Relaxed structures: Au2In3Sb

The amount of Pb in Au2In3Sb was varied, by putting it in place of one In atom (site 3 of 3) in cells of 24 and 12 atoms. In each cell the atoms and the lattice relaxed.

Au2In3Sb (P-4m2), relaxed in SCAN+rVV10 (VASP):
{"group": "P-4m2", "cell": {"a": 4.652, "c": 6.497}, "sites": [["Au", "2g", 0, 0.5, 0.2568], ["In", "1b", 0.5, 0.5, 0], ["In", "1c", 0.5, 0.5, 0.5], ["In", "1d", 0, 0, 0.5], ["Sb", "1a", 0, 0, 0]]}

Au2In3Sb (P-4m2), relaxed in r2SCAN+SOC (our DFT code):
{"group": "P-4m2", "cell": {"a": 4.685, "c": 6.633}, "sites": [["Au", "2g", 0, 0.5, 0.2573], ["In", "1b", 0.5, 0.5, 0], ["In", "1c", 0.5, 0.5, 0.5], ["In", "1d", 0, 0, 0.5], ["Sb", "1a", 0, 0, 0]]}

Pb substituting for In (site 3 of 3) in Au2In3Sb (P-4m2), 8.33% Pb, relaxed in r2SCAN (our DFT code):
{"group": "I-4m2", "cell": {"a": 9.435, "c": 13.363}, "sites": [["Au", "8i", 0, 0.2478, 0.3789], ["Au", "8i", 0, 0.2592, 0.8758], ["In", "2b", 0, 0, 0.5], ["In", "4f", 0, 0.5, 0.0029], ["In", "8g", 0.2483, 0.2483, 0.5], ["In", "8h", 0.2492, 0.2508, 0.25], ["Pb", "2a", 0, 0, 0], ["Sb", "2c", 0, 0.5, 0.25], ["Sb", "2d", 0, 0.5, 0.75], ["Sb", "4e", 0, 0, 0.2508]]}

Pb substituting for In (site 3 of 3) in Au2In3Sb (P-4m2), 8.33% Pb, relaxed in PBEsol (our DFT code):
{"group": "I-4m2", "cell": {"a": 9.369, "c": 13.269}, "sites": [["Au", "8i", 0, 0.2486, 0.3781], ["Au", "8i", 0, 0.2573, 0.8744], ["In", "2b", 0, 0, 0.5], ["In", "4f", 0, 0.5, 0.0016], ["In", "8g", 0.2485, 0.2485, 0.5], ["In", "8h", 0.2488, 0.2512, 0.25], ["Pb", "2a", 0, 0, 0], ["Sb", "2c", 0, 0.5, 0.25], ["Sb", "2d", 0, 0.5, 0.75], ["Sb", "4e", 0, 0, 0.2513]]}

Pb substituting for In (site 3 of 3) in Au2In3Sb (P-4m2), 8.33% Pb, relaxed in SCAN+rVV10 (VASP):
{"group": "I-4m2", "cell": {"a": 9.297, "c": 13.204}, "sites": [["Au", "8i", 0, 0.2473, 0.3779], ["Au", "8i", 0, 0.2602, 0.8755], ["In", "2b", 0, 0, 0.5], ["In", "4f", 0, 0.5, 0.0035], ["In", "8g", 0.2474, 0.2474, 0.5], ["In", "8h", 0.2485, 0.2515, 0.25], ["Pb", "2a", 0, 0, 0], ["Sb", "2c", 0, 0.5, 0.25], ["Sb", "2d", 0, 0.5, 0.75], ["Sb", "4e", 0, 0, 0.2499]]}

Pb substituting for In (site 3 of 3) in Au2In3Sb (P-4m2), 8.33% Pb, relaxed in r2SCAN+SOC (our DFT code):
{"group": "I-4m2", "cell": {"a": 9.408, "c": 13.329}, "sites": [["Au", "8i", 0, 0.2477, 0.3783], ["Au", "8i", 0, 0.2592, 0.8759], ["In", "2b", 0, 0, 0.5], ["In", "4f", 0, 0.5, 0.003], ["In", "8g", 0.2481, 0.2481, 0.5], ["In", "8h", 0.2495, 0.2505, 0.25], ["Pb", "2a", 0, 0, 0], ["Sb", "2c", 0, 0.5, 0.25], ["Sb", "2d", 0, 0.5, 0.75], ["Sb", "4e", 0, 0, 0.2509]]}

Pb substituting for In (site 3 of 3) in Au2In3Sb (P-4m2), 8.33% Pb, relaxed in HSE06 (our DFT code):
{"group": "I-4m2", "cell": {"a": 9.441, "c": 13.374}, "sites": [["Au", "8i", 0, 0.2478, 0.3776], ["Au", "8i", 0, 0.2583, 0.8749], ["In", "2b", 0, 0, 0.5], ["In", "4f", 0, 0.5, 0.0026], ["In", "8g", 0.2481, 0.2481, 0.5], ["In", "8h", 0.2493, 0.2507, 0.25], ["Pb", "2a", 0, 0, 0], ["Sb", "2c", 0, 0.5, 0.25], ["Sb", "2d", 0, 0.5, 0.75], ["Sb", "4e", 0, 0, 0.2506]]}

Pb substituting for In (site 3 of 3) in Au2In3Sb (P-4m2), 16.7% Pb, relaxed in r2SCAN (our DFT code):
{"group": "I-42m", "cell": {"a": 6.695, "c": 13.448}, "sites": [["Au", "8i", 0.2417, 0.2417, 0.3753], ["In", "2b", 0, 0, 0.5], ["In", "4c", 0, 0.5, 0], ["In", "4d", 0, 0.5, 0.25], ["Pb", "2a", 0, 0, 0], ["Sb", "4e", 0, 0, 0.2491]]}

Pb substituting for In (site 3 of 3) in Au2In3Sb (P-4m2), 16.7% Pb, relaxed in PBEsol (our DFT code):
{"group": "I-42m", "cell": {"a": 6.643, "c": 13.367}, "sites": [["Au", "8i", 0.2428, 0.2428, 0.3744], ["In", "2b", 0, 0, 0.5], ["In", "4c", 0, 0.5, 0], ["In", "4d", 0, 0.5, 0.25], ["Pb", "2a", 0, 0, 0], ["Sb", "4e", 0, 0, 0.2492]]}

Pb substituting for In (site 3 of 3) in Au2In3Sb (P-4m2), 16.7% Pb, relaxed in SCAN+rVV10 (VASP):
{"group": "I-42m", "cell": {"a": 6.604, "c": 13.238}, "sites": [["Au", "8i", 0.2414, 0.2414, 0.3746], ["In", "2b", 0, 0, 0.5], ["In", "4c", 0, 0.5, 0], ["In", "4d", 0, 0.5, 0.25], ["Pb", "2a", 0, 0, 0], ["Sb", "4e", 0, 0, 0.249]]}

Pb substituting for In (site 3 of 3) in Au2In3Sb (P-4m2), 16.7% Pb, relaxed in r2SCAN+SOC (our DFT code):
{"group": "I-42m", "cell": {"a": 6.675, "c": 13.412}, "sites": [["Au", "8i", 0.2417, 0.2417, 0.3752], ["In", "2b", 0, 0, 0.5], ["In", "4c", 0, 0.5, 0], ["In", "4d", 0, 0.5, 0.25], ["Pb", "2a", 0, 0, 0], ["Sb", "4e", 0, 0, 0.2493]]}

Pb substituting for In (site 3 of 3) in Au2In3Sb (P-4m2), 16.7% Pb, relaxed in HSE06 (our DFT code):
{"group": "I-42m", "cell": {"a": 6.7, "c": 13.45}, "sites": [["Au", "8i", 0.2427, 0.2427, 0.3744], ["In", "2b", 0, 0, 0.5], ["In", "4c", 0, 0.5, 0], ["In", "4d", 0, 0.5, 0.25], ["Pb", "2a", 0, 0, 0], ["Sb", "4e", 0, 0, 0.2493]]}
